Relaxed structures: VSe

In VSe, one V atom in 16 was replaced by Hf or W. All runs used one cell of 32 atoms, in which the atoms and the lattice relaxed.

Hf substituting for V in VSe (Cmcm), 1 in 16, spin-polarized, relaxed in r2SCAN (VASP):
{"group": "C2/m", "cell": {"a": 12.134, "b": 15.374, "c": 8.801, "beta": 133.56}, "sites": [["Hf", "2a", 0, 0, 0], ["Se", "4i", 0.2, 0.5, 0.655], ["Se", "4i", 0.2047, 0, 0.6602], ["Se", "8j", 0.0426, 0.3745, 0.8375], ["Se", "8j", 0.0484, 0.1267, 0.8388], ["Se", "8j", 0.2067, 0.2495, 0.6612], ["V", "2b", 0, 0.5, 0], ["V", "4e", 0.25, 0.25, 0], ["V", "4g", 0, 0.2491, 0], ["V", "4h", 0, 0.1256, 0.5], ["V", "4h", 0, 0.3735, 0.5], ["V", "4i", 0.2485, 0.5, 0.9968], ["V", "8j", 0.2471, 0.1244, 0.4941]]}

Hf substituting for V in VSe (Cmcm), 1 in 16, spin-polarized, relaxed in PBEsol (VASP):
{"group": "C2/m", "cell": {"a": 11.9, "b": 14.93, "c": 8.474, "beta": 134.53}, "sites": [["Hf", "2a", 0, 0, 0], ["Se", "4i", 0.0443, 0, 0.7366], ["Se", "4i", 0.0523, 0.5, 0.7532], ["Se", "8j", 0.0504, 0.2507, 0.7551], ["Se", "8j", 0.1986, 0.3702, 0.233], ["Se", "8j", 0.2112, 0.1232, 0.2749], ["V", "2b", 0, 0.5, 0], ["V", "4f", 0.25, 0.25, 0.5], ["V", "4g", 0, 0.2362, 0], ["V", "4h", 0, 0.1281, 0.5], ["V", "4h", 0, 0.3737, 0.5], ["V", "4i", 0.2449, 0.5, 0.4757], ["V", "8j", 0.2372, 0.1236, 0.0031]]}

W substituting for V in VSe (Cmcm), 1 in 16, spin-polarized, relaxed in r2SCAN (VASP):
{"group": "C2/m", "cell": {"a": 12.04, "b": 15.373, "c": 8.758, "beta": 133.41}, "sites": [["Se", "4i", 0.045, 0, 0.3402], ["Se", "4i", 0.0453, 0.5, 0.3397], ["Se", "8j", 0.045, 0.2506, 0.3396], ["Se", "8j", 0.2048, 0.1242, 0.1606], ["Se", "8j", 0.2054, 0.3751, 0.1605], ["V", "2b", 0, 0.5, 0], ["V", "4e", 0.25, 0.25, 0], ["V", "4g", 0, 0.2499, 0], ["V", "4h", 0, 0.1264, 0.5], ["V", "4h", 0, 0.3757, 0.5], ["V", "4i", 0.2489, 0, 0.0008], ["V", "8j", 0.2481, 0.1247, 0.4974], ["W", "2a", 0, 0, 0]]}

W substituting for V in VSe (Cmcm), 1 in 16, spin-polarized, relaxed in PBEsol (VASP):
{"group": "C2/m", "cell": {"a": 11.8, "b": 15.021, "c": 8.407, "beta": 134.5}, "sites": [["Se", "4i", 0.0399, 0, 0.7352], ["Se", "4i", 0.0582, 0.5, 0.7594], ["Se", "8j", 0.051, 0.2527, 0.7528], ["Se", "8j", 0.1995, 0.3723, 0.2398], ["Se", "8j", 0.2034, 0.1227, 0.2615], ["V", "2b", 0, 0.5, 0], ["V", "4f", 0.25, 0.25, 0.5], ["V", "4g", 0, 0.2443, 0], ["V", "4h", 0, 0.1291, 0.5], ["V", "4h", 0, 0.3773, 0.5], ["V", "4i", 0.2392, 0.5, 0.4814], ["V", "8j", 0.2353, 0.1235, 0.9974], ["W", "2a", 0, 0, 0]]}
